Computed properties of Mg5Cd3 (Cmmm)

This crystal was built from Mg5Au3 (Cmmm) by replacing Au by Ag, then replacing Ag by Cd.

VASP relaxed the cell in r2SCAN, with PBE PAW potentials (Mg, Cd), a 500 eV cutoff, Gaussian smearing of 0.1 eV. A copy was also relaxed with the machine-learned potential MACE-MPA-0.

Computing times, on virtual CPUs of a shared Intel Xeon server
Method | k-points | One run
r2SCAN (VASP) | 7×7×8 | not given
r2SCAN (GPAW) | 7×7×8 | 4.1 min on 8 CPUs
MACE-MPA-0 | n/a | under 1 s on 1 CPU
One run is the wall time to compute the 8-atom cell from scratch, at fixed geometry with those k-points, plus any analysis of its bands, orbitals and charges, which differs between methods.

The cell's proportions changed by 23% as it relaxed. The density of states is a broadened average over interpolated bands, and can be 20% or more from the value at the Fermi level itself.

The crystal is orthorhombic (Cmmm). Its primitive cell in extended XYZ format, in Å:
8
Lattice="4.0207 -4.6128 0 4.0207 4.6128 0 0 0 4.5786" pbc="T T T"
Mg 0 0 0
Mg 2.01 2.306 0
Mg 2.01 -2.306 0
Mg 2.187 0 2.289
Mg 5.854 0 2.289
Cd 4.021 0 0
Cd 4.021 -2.494 2.289
Cd 4.021 2.494 2.289

Formation energy (eV/atom): r2SCAN gives −0.077, MACE-MPA-0 gives −0.079
Volume per atom (Å³): r2SCAN gives 21.23, MACE-MPA-0 gives 21.92
Bulk modulus (GPa): MACE-MPA-0 gives 36
Density of states at E_F (states/eV per atom): r2SCAN gives 0.34

It has no band gap in r2SCAN.

At 0 K, MACE-MPA-0 finds no imaginary vibration in a supercell of 64 atoms.